Tetragonal MgY2CrSi from first principles

MgY2CrSi was modelled from MgY2CrC (P4/mmm) by replacing C by Si.

Method
Structure relaxed by r2SCAN in our DFT code. Relaxed separately: PBEsol (our DFT code) and the machine-learned potential MACE-MPA-0.

Computing times, on virtual CPUs of a shared AMD EPYC server
Method | k-points | One run
r2SCAN (our DFT code) | 8×8×10 | 1.8 min on 1 CPU
r2SCAN (VASP) | 8×8×10 | not given
PBEsol (our DFT code) | 8×8×10 | 69 s on 1 CPU
r2SCAN+SOC (VASP) | 8×8×10 | not given
MS1 (VASP) | 8×8×10 | not given
TPSS (VASP) | 8×8×10 | not given
HSE06 (our DFT code) | 7×7×8 | 65 s on 8 CPUs
MACE-MPA-0 | n/a | under 1 s on 1 CPU
PBEsol+DMFT (w2dynamics) | 8×6×6 | not given
One run is the wall time to compute the 5-atom cell from scratch, at fixed geometry with those k-points, plus any analysis of its bands, orbitals and charges, which differs between methods. DMFT's k-points and times are for primitive cells, which can have fewer atoms, and one run covers its bands and all the iterations of its loop.

A machine-learned potential finds that this structure, once disturbed, distorts and gains at least 271 meV per atom. r2SCAN tends to overstate a metal's moments. The density of states is a broadened average over interpolated bands, and can be 20% or more from the value at the Fermi level itself. Bulk MgY2CrSi was computed with parallel spins. At its relaxed geometry under PBEsol, the lower of two antiparallel starts ends within 15 meV per magnetic atom, so the true order is left open. That test may not hold for r2SCAN, which finds much larger moments.

Structure
The crystal is tetragonal (P4/mmm). Its primitive cell in fractional coordinates:
a, b, c = 5.481, 5.481, 4.572 Å; α, β, γ = 90°, 90°, 90°
Si 0.5 0.5 0.5
Mg 0 0 0
Cr 0.5 0.5 0
Y 0 0.5 0.5
Y 0.5 0 0.5

Stability
At 0 K, PBEsol finds it unstable, with imaginary vibration at the zone centre (down to 58i cm⁻¹).

Properties
Formation energy (eV/atom): r2SCAN gives 0.011, PBEsol gives 0.169, MACE-MPA-0 gives 0.126
Spin moment per atom (μB): r2SCAN gives 0.47, PBEsol gives 0.41
Volume per atom (Å³): r2SCAN gives 27.47, PBEsol gives 25.81, MACE-MPA-0 gives 26.23
Bulk modulus (GPa): r2SCAN gives 51, PBEsol gives 54, MACE-MPA-0 gives 42
Density of states at E_F (states/eV per atom): r2SCAN gives 0.43, PBEsol gives 0.65
Shear modulus (GPa): r2SCAN gives 33, PBEsol gives 32, MACE-MPA-0 gives 19

It has no band gap in r2SCAN. It has none in HSE06 either. Local-orbital LDA in the program CP2K disagrees on the density of states at E_F, giving 1.76 states/eV per atom. Dynamical mean-field theory (PBEsol+DMFT in w2dynamics; U = 4.5 eV and J = 0.7 eV on Cr d) describes the paramagnet at 600 K. Such results depend on U and J. The paramagnet is a bad metal, in which d electrons of Cr scatter too strongly to form quasiparticles, so it has no mass enhancement. It has unscreened d moments of up to 3.8 μB.